Orthorhombic Li2HfV from first principles

Li2HfV was derived from Li2ScTa (Pmm2; itself made from HfZr by substitution) by replacing Sc by Hf, then replacing Ta by V.

The geometry is from PBEsol (VASP, 520 eV cutoff) under symmetry constraints. Values from the machine-learned potential PET-OMAD-S follow a separate relaxation.

Computing times, on virtual CPUs of a shared server
Method | k-points | One run
PBEsol (VASP) | 12×7×7 | not given
MS2 (GPAW) | 12×7×7 | 1.9 min on 6 CPUs
PET-OMAD-S | n/a | under 1 s on 1 CPU
One run is the wall time to compute the 4-atom cell from scratch, at fixed geometry with those k-points, plus any analysis of its bands, orbitals and charges, which differs between methods.

The cell's proportions changed by 23% as it relaxed. A machine-learned potential finds that this structure, once disturbed, distorts and gains at least 50 meV per atom. The density of states is a broadened average over interpolated bands, and can be 20% or more from the value at the Fermi level itself.

data_Li2HfV
_symmetry_space_group_name_H-M 'Pmmm'
_symmetry_Int_Tables_number 47
_cell_length_a 2.998
_cell_length_b 4.249
_cell_length_c 5.196
_cell_angle_alpha 90
_cell_angle_beta 90
_cell_angle_gamma 90
loop_
_atom_site_label
_atom_site_fract_x
_atom_site_fract_y
_atom_site_fract_z
Li1 0 0.5 0
Li2 0.5 0 0
Hf1 0.5 0.5 0.5
V1 0 0 0.5

Method | Formation energy (eV/atom) | Volume per atom (Å³) | Bulk modulus (GPa) | Density of states within 0.4 eV of E_F (states/eV per atom)
PBEsol | 0.397 | 16.54 | n/a | 0.81
PET-OMAD-S | 0.426 | 16.71 | 58 | n/a

It has no band gap in PBEsol, and the states at the Fermi level are mainly V d and Hf d.

At 0 K, local-orbital PBE in the program CP2K finds no imaginary vibration at the zone centre, though PET-OMAD-S finds it unstable, with imaginary vibration in a supercell of 64 atoms (down to 77i cm⁻¹). In PBEsol it is unstable against its elements.